Relaxed structures: Be2HgZnTe4

In Be2HgZnTe4, a fraction x of the Te atoms was replaced by Se. Every composition used one cell of 16 atoms with 8 of these sites, and the atoms and the lattice relaxed.

Be2HgZnTe4 (Cm), relaxed in r2SCAN (VASP):
{"group": "Cm", "cell": {"a": 7.295, "b": 4.215, "c": 14.134, "beta": 90.01}, "sites": [["Be", "2a", 0.1667, 0.5, 0.5056], ["Be", "2a", 0.3334, 0, 0.7352], ["Hg", "2a", 0.1664, 0.5, 0.9842], ["Te", "2a", 0.1668, 0.5, 0.3326], ["Te", "2a", 0.1668, 0.5, 0.7882], ["Te", "2a", 0.3331, 0, 0.0792], ["Te", "2a", 0.3333, 0, 0.5607], ["Zn", "2a", 0.3334, 0, 0.2642]]}

Be2HgZnTe4 (Cm), relaxed in PBEsol (VASP):
{"group": "Cm", "cell": {"a": 7.231, "b": 4.18, "c": 14.01, "beta": 90.0}, "sites": [["Be", "2a", 0.1667, 0.5, 0.5066], ["Be", "2a", 0.3335, 0, 0.7355], ["Hg", "2a", 0.1665, 0.5, 0.9837], ["Te", "2a", 0.1668, 0.5, 0.3331], ["Te", "2a", 0.167, 0.5, 0.7875], ["Te", "2a", 0.333, 0, 0.0787], ["Te", "2a", 0.3332, 0, 0.5606], ["Zn", "2a", "1/3", 0, 0.2642]]}

Be4Hg2Zn2Te5Se3 (Cm), relaxed in PBEsol (VASP):
{"group": "Cm", "cell": {"a": 28.163, "b": 4.071, "c": 7.021, "beta": 104.35}, "sites": [["Be", "2a", 0.13, 0.5, 0.9519], ["Be", "2a", 0.1307, 0, 0.4753], ["Be", "2a", 0.2479, 0, 0.9145], ["Be", "2a", 0.2508, 0.5, 0.4153], ["Hg", "2a", 0.0011, 0.5, 0.1768], ["Hg", "2a", 0.0137, 0, 0.6788], ["Se", "2a", 0.1086, 0, 0.7728], ["Se", "2a", 0.3327, 0.5, 0.4954], ["Se", "2a", 0.4603, 0.5, 0.3083], ["Te", "2a", 0.1026, 0.5, 0.2714], ["Te", "2a", 0.2193, 0.5, 0.0514], ["Te", "2a", 0.2207, 0, 0.5523], ["Te", "2a", 0.3363, 0, 0.0042], ["Te", "2a", 0.4595, 0, 0.7822], ["Zn", "2a", 0.364, 0, 0.6791], ["Zn", "2a", 0.3719, 0.5, 0.2201]]}

Be2HgZnTe2Se2 (Cm), relaxed in PBEsol (VASP):
{"group": "Cm", "cell": {"a": 27.959, "b": 4.027, "c": 6.944, "beta": 104.35}, "sites": [["Be", "2a", 0.1309, 0.5, 0.9469], ["Be", "2a", 0.1357, 0, 0.4888], ["Be", "2a", 0.2434, 0.5, 0.4292], ["Be", "2a", 0.2496, 0, 0.8978], ["Hg", "2a", 0.009, 0, 0.6754], ["Hg", "2a", 0.0092, 0.5, 0.1758], ["Se", "2a", 0.1066, 0, 0.7729], ["Se", "2a", 0.219, 0, 0.5582], ["Se", "2a", 0.3319, 0, 0.9885], ["Se", "2a", 0.4631, 0, 0.7971], ["Te", "2a", 0.1087, 0.5, 0.2779], ["Te", "2a", 0.2205, 0.5, 0.0491], ["Te", "2a", 0.3326, 0.5, 0.5075], ["Te", "2a", 0.4557, 0.5, 0.287], ["Zn", "2a", 0.36, 0.5, 0.1804], ["Zn", "2a", 0.374, 0, 0.7175]]}

Be2HgZnTeSe3 (Cm), relaxed in PBEsol (VASP):
{"group": "Cm", "cell": {"a": 27.436, "b": 3.952, "c": 6.828, "beta": 104.39}, "sites": [["Be", "2a", 0.1276, 0, 0.7985], ["Be", "2a", 0.133, 0.5, 0.2947], ["Be", "2a", 0.2431, 0, 0.5602], ["Be", "2a", 0.2491, 0.5, 0.099], ["Hg", "2a", 0.006, 0.5, 0.8496], ["Hg", "2a", 0.0115, 0, 0.3344], ["Se", "2a", 0.1046, 0.5, 0.9402], ["Se", "2a", 0.1086, 0, 0.439], ["Se", "2a", 0.2177, 0.5, 0.3812], ["Se", "2a", 0.333, 0.5, 0.1699], ["Se", "2a", 0.4588, 0, 0.1358], ["Se", "2a", 0.4636, 0.5, 0.6222], ["Te", "2a", 0.2187, 0, 0.8883], ["Te", "2a", 0.3336, 0, 0.6631], ["Zn", "2a", 0.3674, 0, 0.048], ["Zn", "2a", 0.3737, 0.5, 0.526]]}

Be2HgZnSe4 (Cm), relaxed in r2SCAN (VASP):
{"group": "Cm", "cell": {"a": 6.715, "b": 3.878, "c": 13.15, "beta": 90.03}, "sites": [["Be", "2a", 0.1666, 0.5, 0.5065], ["Be", "2a", 0.3336, 0, 0.7305], ["Hg", "2a", 0.1668, 0.5, 0.98], ["Se", "2a", 0.1664, 0.5, 0.338], ["Se", "2a", 0.167, 0.5, 0.7825], ["Se", "2a", 0.3333, 0, 0.5606], ["Se", "2a", 0.3335, 0, 0.0842], ["Zn", "2a", 0.3328, 0, 0.2676]]}

Be2HgZnSe4 (Cm), relaxed in PBEsol (VASP):
{"group": "Cm", "cell": {"a": 6.673, "b": 3.857, "c": 13.063, "beta": 90.0}, "sites": [["Be", "2a", 0.1666, 0.5, 0.4924], ["Be", "2a", 0.3334, 0, 0.269], ["Hg", "2a", 0.1667, 0.5, 0.0204], ["Se", "2a", 0.1668, 0.5, 0.6617], ["Se", "2a", 0.1668, 0.5, 0.218], ["Se", "2a", 0.3332, 0, 0.4395], ["Se", "2a", 0.3332, 0, 0.9165], ["Zn", "2a", 0.3334, 0, 0.7325]]}
